Relaxed structures: NbGa

In NbGa, a fraction x of the Nb atoms was replaced by Ta. Every composition used one cell of 8 atoms with 4 of these sites, and the atoms and the lattice relaxed.

NbGa (P21/m), relaxed in r2SCAN (our DFT code):
{"group": "P2_1/m", "cell": {"a": 3.547, "b": 3.743, "c": 5.271, "beta": 109.66}, "sites": [["Ga", "2e", 0.4213, 0.75, 0.8421], ["Nb", "2e", 0.1553, 0.75, 0.311]]}

NbGa (P21/m), relaxed in PBEsol (our DFT code):
{"group": "P2_1/m", "cell": {"a": 3.511, "b": 3.73, "c": 5.242, "beta": 109.56}, "sites": [["Ga", "2e", 0.4208, 0.25, 0.8417], ["Nb", "2e", 0.1557, 0.25, 0.3113]]}

NbGa (P21/m), relaxed in LDA (GPAW):
{"group": "P2_1/m", "cell": {"a": 3.482, "b": 3.705, "c": 5.208, "beta": 109.53}, "sites": [["Ga", "2e", 0.4196, 0.25, 0.8394], ["Nb", "2e", 0.1555, 0.25, 0.3108]]}

NbGa (P21/m), relaxed in r2SCAN+SOC (our DFT code):
{"group": "P2_1/m", "cell": {"a": 3.547, "b": 3.743, "c": 5.271, "beta": 109.66}, "sites": [["Ga", "2e", 0.4213, 0.75, 0.8421], ["Nb", "2e", 0.1553, 0.75, 0.311]]}

NbGa (P21/m), relaxed in HISS (our DFT code):
{"group": "P2_1/m", "cell": {"a": 3.514, "b": 3.728, "c": 5.252, "beta": 109.53}, "sites": [["Ga", "2e", 0.4225, 0.25, 0.8435], ["Nb", "2e", 0.1567, 0.25, 0.3145]]}

NbGa (P21/m), relaxed in HSE06 (our DFT code):
{"group": "P2_1/m", "cell": {"a": 3.523, "b": 3.745, "c": 5.272, "beta": 109.52}, "sites": [["Ga", "2e", 0.4218, 0.25, 0.8423], ["Nb", "2e", 0.1566, 0.25, 0.314]]}

NbGa (P21/m), relaxed in AM05 (SIESTA):
{"group": "P2_1/m", "cell": {"a": 3.503, "b": 3.744, "c": 5.258, "beta": 109.46}, "sites": [["Ga", "2e", 0.4205, 0.25, 0.8413], ["Nb", "2e", 0.1561, 0.25, 0.3121]]}

TaNb3Ga4 (Cm), relaxed in PBEsol (our DFT code):
{"group": "Cm", "cell": {"a": 7.004, "b": 7.457, "c": 5.239, "beta": 109.53}, "sites": [["Ga", "2a", 0.0855, 0.5, 0.8417], ["Ga", "2a", 0.0859, 0, 0.8429], ["Ga", "4b", 0.1643, 0.2502, 0.1575], ["Nb", "2a", 0.4527, 0, 0.3114], ["Nb", "4b", 0.2969, 0.25, 0.6875], ["Ta", "2a", 0.4535, 0.5, 0.314]]}

TaNb3Ga4 (Cm), relaxed in r2SCAN+SOC (our DFT code):
{"group": "Cm", "cell": {"a": 7.075, "b": 7.479, "c": 5.263, "beta": 109.63}, "sites": [["Ga", "2a", 0.0857, 0.5, 0.8424], ["Ga", "2a", 0.0858, 0, 0.8426], ["Ga", "4b", 0.1642, 0.25, 0.1574], ["Nb", "2a", 0.4526, 0, 0.3111], ["Nb", "4b", 0.2971, 0.2501, 0.6881], ["Ta", "2a", 0.4532, 0.5, 0.313]]}

TaNbGa2 (Pm), relaxed in r2SCAN (our DFT code):
{"group": "Pm", "cell": {"a": 3.527, "b": 3.735, "c": 5.259, "beta": 109.57}, "sites": [["Ga", "1a", 0.5779, 0, 0.1568], ["Ga", "1b", 0.4222, 0.5, 0.8434], ["Nb", "1b", 0.1563, 0.5, 0.3135], ["Ta", "1a", 0.8436, 0, 0.6863]]}

TaNbGa2 (Pm), relaxed in PBEsol (our DFT code):
{"group": "Pm", "cell": {"a": 3.491, "b": 3.727, "c": 5.236, "beta": 109.47}, "sites": [["Ga", "1a", 0.5781, 0, 0.1569], ["Ga", "1b", 0.422, 0.5, 0.8434], ["Nb", "1b", 0.1567, 0.5, 0.314], ["Ta", "1a", 0.8431, 0, 0.6857]]}

TaNbGa2 (Pm), relaxed in LDA (GPAW):
{"group": "Pm", "cell": {"a": 3.461, "b": 3.708, "c": 5.212, "beta": 109.39}, "sites": [["Ga", "1a", 0.5789, 0, 0.1585], ["Ga", "1b", 0.4213, 0.5, 0.842], ["Nb", "1b", 0.157, 0.5, 0.3145], ["Ta", "1a", 0.8427, 0, 0.685]]}

TaNbGa2 (Pm), relaxed in r2SCAN+SOC (our DFT code):
{"group": "Pm", "cell": {"a": 3.528, "b": 3.737, "c": 5.256, "beta": 109.6}, "sites": [["Ga", "1a", 0.5782, 0, 0.157], ["Ga", "1b", 0.4219, 0.5, 0.8432], ["Nb", "1b", 0.1562, 0.5, 0.3129], ["Ta", "1a", 0.8437, 0, 0.6869]]}

TaNbGa2 (Pm), relaxed in HISS (our DFT code):
{"group": "Pm", "cell": {"a": 3.502, "b": 3.726, "c": 5.24, "beta": 109.49}, "sites": [["Ga", "1a", 0.4231, 0, 0.8448], ["Ga", "1b", 0.5773, 0.5, 0.156], ["Nb", "1a", 0.1572, 0, 0.3153], ["Ta", "1b", 0.8425, 0.5, 0.6839]]}

TaNbGa2 (Pm), relaxed in HSE06 (our DFT code):
{"group": "Pm", "cell": {"a": 3.51, "b": 3.744, "c": 5.264, "beta": 109.47}, "sites": [["Ga", "1a", 0.4229, 0, 0.8439], ["Ga", "1b", 0.5774, 0.5, 0.1568], ["Nb", "1a", 0.1571, 0, 0.3154], ["Ta", "1b", 0.8426, 0.5, 0.6838]]}

TaNbGa2 (Pm), relaxed in AM05 (SIESTA):
{"group": "Pm", "cell": {"a": 3.481, "b": 3.74, "c": 5.248, "beta": 109.37}, "sites": [["Ga", "1a", 0.5783, 0, 0.1574], ["Ga", "1b", 0.4218, 0.5, 0.843], ["Nb", "1b", 0.1571, 0.5, 0.3146], ["Ta", "1a", 0.8428, 0, 0.685]]}

Ta3NbGa4 (Cm), relaxed in PBEsol (our DFT code):
{"group": "Cm", "cell": {"a": 6.96, "b": 7.456, "c": 5.234, "beta": 109.41}, "sites": [["Ga", "2a", 0.0862, 0.5, 0.8434], ["Ga", "2a", 0.0864, 0, 0.8448], ["Ga", "4b", 0.1638, 0.2502, 0.1561], ["Nb", "2a", 0.4532, 0, 0.3141], ["Ta", "2a", 0.4542, 0.5, 0.317], ["Ta", "4b", 0.2963, 0.2499, 0.6843]]}

Ta3NbGa4 (Cm), relaxed in r2SCAN+SOC (our DFT code):
{"group": "Cm", "cell": {"a": 7.034, "b": 7.471, "c": 5.248, "beta": 109.57}, "sites": [["Ga", "2a", 0.086, 0.5, 0.8434], ["Ga", "2a", 0.0862, 0, 0.8439], ["Ga", "4b", 0.1639, 0.2501, 0.1565], ["Nb", "2a", 0.453, 0, 0.3128], ["Ta", "2a", 0.4536, 0.5, 0.3149], ["Ta", "4b", 0.2966, 0.2501, 0.686]]}

TaGa (P21/m), relaxed in LDA (GPAW):
{"group": "P2_1/m", "cell": {"a": 3.436, "b": 3.714, "c": 5.217, "beta": 109.2}, "sites": [["Ga", "2e", 0.4227, 0.75, 0.844], ["Ta", "2e", 0.1588, 0.75, 0.3187]]}

TaGa (P21/m), relaxed in r2SCAN+SOC (our DFT code):
{"group": "P2_1/m", "cell": {"a": 3.507, "b": 3.735, "c": 5.241, "beta": 109.54}, "sites": [["Ga", "2e", 0.4223, 0.75, 0.8441], ["Ta", "2e", 0.1573, 0.75, 0.3149]]}
